Relaxed structures: HfO2

One point defect at a time was put into HfO2: Hf vacancy; H interstitial; Li interstitial. The perfect cell has 24 atoms. Its lattice was held, and the atoms relaxed.

A neutral H interstitial in HfO2 (Pca21), 24-atom cell, relaxed in r2SCAN (VASP):
25
Lattice="0 5.008 5.0366 0 -5.008 5.0366 5.2218 -5.008 0" pbc="T T T"
O 4.522 -5.375 1.888
O 3.858 -2.748 2.461
O 1.233 -2.272 2.452
Hf 5.06 -6.372 3.682
Hf 2.369 -3.535 3.699
Hf 4.999 -1.343 3.707
Hf 2.402 1.333 3.701
H 2.444 -5.936 3.994
O 3.179 -5.391 4.345
O 0.672 -4.63 4.384
O 3.27 -0.345 4.418
O 0.606 0.374 4.402
O 3.957 -7.675 4.983
O 3.929 -2.747 4.977
O 1.33 -2.235 4.971
O 1.362 2.762 4.964
Hf 0.166 -3.674 6.214
Hf 2.776 -1.331 6.233
Hf 0.158 1.327 6.216
Hf 2.778 -6.394 6.317
O 4.5 -5.371 6.903
O 1.898 -4.665 6.938
O 1.9 0.365 6.951
O 3.842 -2.725 7.502
O 1.235 -2.277 7.496

A neutral Li interstitial in HfO2 (Pca21), 24-atom cell, relaxed in r2SCAN (VASP):
25
Lattice="0 5.008 5.0366 0 -5.008 5.0366 5.2218 -5.008 0" pbc="T T T"
O 4.544 -5.388 1.893
O 3.875 -2.811 2.385
O 1.229 -2.302 2.453
Hf 5.044 -6.314 3.705
Hf 2.44 -3.534 3.717
Hf 4.841 -1.36 3.666
Hf 2.428 1.34 3.711
O 0.715 -4.689 4.388
O 3.338 -5.281 4.454
O 3.295 -0.272 4.517
O 0.699 0.366 4.458
O 4.003 -7.666 4.952
O 3.966 -2.72 4.99
O 1.36 -2.263 4.983
O 1.397 2.732 4.966
Hf 0.184 -3.691 6.197
Hf 2.794 -1.341 6.223
Hf 0.186 1.34 6.241
Hf 2.799 -6.351 6.267
O 4.493 -5.344 6.951
O 1.895 -4.664 6.974
O 1.907 0.295 7.042
O 3.839 -2.717 7.488
O 1.232 -2.266 7.52
Li 1.941 -0.974 8.699

A neutral Li interstitial in HfO2 (Pca21), 24-atom cell, relaxed in PBEsol (Quantum ESPRESSO):
25
Lattice="0 5.0184 5.0406 0 -5.0184 5.0406 5.2233 -5.0184 0" pbc="T T T"
O 4.537 -5.391 1.89
O 3.861 -2.782 2.413
O 1.249 -2.29 2.454
Hf 5.027 -6.335 3.697
Hf 2.431 -3.545 3.733
Hf 4.873 -1.367 3.697
Hf 2.429 1.345 3.712
O 0.711 -4.689 4.395
O 3.337 -5.277 4.48
O 3.292 -0.3 4.489
O 0.696 0.37 4.455
O 3.982 -7.694 4.965
O 3.962 -2.731 4.996
O 1.338 -2.266 4.985
O 1.374 2.767 4.953
Hf 0.177 -3.684 6.21
Hf 2.799 -1.361 6.228
Hf 0.199 1.332 6.248
Hf 2.795 -6.352 6.265
O 4.5 -5.371 6.963
O 1.891 -4.671 6.975
O 1.915 0.293 7.061
O 3.868 -2.758 7.476
O 1.235 -2.27 7.522
Li 1.984 -0.983 8.678
